Relaxed structures: V8Ni

In V8Ni, every V atom was replaced by Ti, Cr or Mo. Each began in the structure of V8Ni, and the atoms and the lattice relaxed within its symmetry.

V8Ni (I4/mmm), relaxed in r2SCAN+rVV10:
{"group": "I4/mmm", "cell": {"a": 8.723, "c": 3.022}, "sites": [["Ni", "2a", 0, 0, 0], ["V", "8h", 0.1669, 0.1669, 0.5], ["V", "8i", 0, 0.3303, 0]]}

Ti8Ni (I4/mmm), unstable to distortion according to a learned potential, relaxed in PBEsol:
{"group": "I4/mmm", "cell": {"a": 9.692, "c": 2.996}, "sites": [["Ni", "2a", 0, 0, 0], ["Ti", "8h", 0.1597, 0.1597, 0.5], ["Ti", "8i", 0, 0.3328, 0]]}

Ti8Ni (I4/mmm), unstable to distortion according to a learned potential, relaxed in r2SCAN+rVV10:
{"group": "I4/mmm", "cell": {"a": 9.751, "c": 3.033}, "sites": [["Ni", "2a", 0, 0, 0], ["Ti", "8h", 0.1595, 0.1595, 0.5], ["Ti", "8i", 0, 0.3336, 0]]}

Cr8Ni (I4/mmm), relaxed in PBEsol:
{"group": "I4/mmm", "cell": {"a": 8.405, "c": 2.837}, "sites": [["Cr", "8h", 0.1706, 0.1706, 0.5], ["Cr", "8i", 0, 0.3314, 0], ["Ni", "2a", 0, 0, 0]]}

Cr8Ni (I4/mmm), relaxed in r2SCAN+rVV10:
{"group": "I4/mmm", "cell": {"a": 8.422, "c": 2.846}, "sites": [["Cr", "8h", 0.1704, 0.1704, 0.5], ["Cr", "8i", 0, 0.3314, 0], ["Ni", "2a", 0, 0, 0]]}

Mo8Ni (I4/mmm), relaxed in r2SCAN+rVV10:
{"group": "I4/mmm", "cell": {"a": 9.265, "c": 3.156}, "sites": [["Mo", "8h", 0.1644, 0.1644, 0.5], ["Mo", "8i", 0, 0.3287, 0], ["Ni", "2a", 0, 0, 0]]}

Mo8Ni (I4/mmm), held on the lattice of V8Ni, relaxed in r2SCAN:
{"group": "I4/mmm", "cell": {"a": 8.745, "c": 3.031}, "sites": [["Mo", "8h", 0.163, 0.163, 0.5], ["Mo", "8i", 0, 0.3289, 0], ["Ni", "2a", 0, 0, 0]]}

Mo8Ni (I4/mmm), held on the lattice of V8Ni, relaxed in PBEsol:
{"group": "I4/mmm", "cell": {"a": 8.694, "c": 3.002}, "sites": [["Mo", "8h", 0.1632, 0.1632, 0.5], ["Mo", "8i", 0, 0.3292, 0], ["Ni", "2a", 0, 0, 0]]}

Mo8Ni (I4/mmm), held on the lattice of V8Ni, relaxed in r2SCAN+rVV10:
{"group": "I4/mmm", "cell": {"a": 8.723, "c": 3.023}, "sites": [["Mo", "8h", 0.1629, 0.1629, 0.5], ["Mo", "8i", 0, 0.3289, 0], ["Ni", "2a", 0, 0, 0]]}
